Computed properties of Sr2HgO2Br2 (C2/m)

The starting structure is a calculated one from the Alexandria database (agm004540099).

Structure relaxed by r2SCAN in our DFT code. Also run on that structure: the hybrid HSE06 (our DFT code). Relaxed separately: PBEsol (our DFT code) and the machine-learned potential MACE-MPA-0.

Computing times, on virtual CPUs of a shared AMD EPYC server
Method | k-points | One run
r2SCAN (our DFT code) | 7×7×4 | 53 s on 1 CPU
PBEsol (our DFT code) | 7×7×4 | 35 s on 1 CPU
r2SCAN-L (VASP) | 7×7×4 | not given
r2SCAN+D3(BJ) (our DFT code) | 7×7×4 | 27 s on 1 CPU
RS-DDH (our DFT code) | 4×4×2 | 48 s on 1 CPU
HSE06 (our DFT code) | 4×4×2 | 45 s on 1 CPU
HSE06+BSE (VASP) | 6×6×4 | not given
MACE-MPA-0 | n/a | under 1 s on 1 CPU
One run is the wall time to compute the 7-atom cell from scratch, at fixed geometry with those k-points, plus any analysis of its bands, orbitals and charges, which differs between methods. One run of RS-DDH (our DFT code) leaves out the run for its permittivity. Semilocal runs correct the energies, forces and stresses of HSE06 (our DFT code) for a coarse k-mesh, and a single run's time leaves them out. The time of a method with +BSE in its name includes its semilocal bands and screening, but not the run whose gap it borrows.

Spin-orbit coupling is left out of the properties listed below, though the crystal holds Hg. The formation energy's elemental references include the Br2 molecule. The HSE06 k-mesh is coarse, which can put its gap about 0.05 eV off.

The crystal is monoclinic (C2/m). Its primitive cell in extended XYZ format, in Å:
7
Lattice="5.9809 -2.0235 -0.0285 5.9809 2.0235 -0.0285 -4.365 0 6.8398" pbc="T T T"
O 1.948 0 0.447
O 5.649 0 6.335
Br 2.284 0 4.261
Br 5.312 0 2.522
Sr -1.046 0 5.223
Sr 8.643 0 1.56
Hg 0 0 0

Sr has 5 Br at 3.37 to 3.47 and 3 O at 2.43 to 2.48 Å; Hg has 4 Br at 3.32 and 2 O at 2.00 Å.

Property | Method and value
Band gap (eV) | r2SCAN gives 3.83, HSE06 gives 4.59, PBEsol gives 3.27
Formation energy (eV/atom) | r2SCAN gives −2.216, PBEsol gives −2.051, MACE-MPA-0 gives −2.076
Volume per atom (Å³) | r2SCAN gives 23.58, PBEsol gives 22.85, MACE-MPA-0 gives 24.45
Mean static permittivity | r2SCAN gives 10.4, PBEsol gives 11.3
Bulk modulus (GPa) | PBEsol gives 44, MACE-MPA-0 gives 38
Harmonic-mean electron mass (m_e) | r2SCAN gives 0.491, HSE06 gives 0.453, PBEsol gives 0.455
Mean electronic permittivity | r2SCAN gives 3.63, PBEsol gives 4.03

In r2SCAN the gap is indirect; the valence edge is mainly O p and Br p. Excitons were added by the Bethe-Salpeter equation (HSE06+BSE, in VASP), on PBEsol bands moved rigidly to the gap of HSE06. In tests, such excitons' binding energies lay up to 35% above those of published calculations. The ions are held still. In a polar crystal their screening weakens the real binding, at times severalfold if it is well under 1 eV. The equation's k-mesh and limited bands can put its refractive index 5% off, or 10% near the absorption edge. HSE06's gap is often 1 to 3 eV too narrow in a wide-gap crystal, and about 1 eV in a thin film, which puts the excitons too low by as much, and an index up to 15% too high. In HSE06+BSE, the lowest direct exciton's binding energy is 1.03 eV, the lowest bright exciton's energy is 4.28 eV and the mean refractive index at 589 nm is 2.12. The binding energy counts from the smallest direct gap, and that exciton is dark or weak.

At 0 K, r2SCAN finds no imaginary vibration at the zone centre.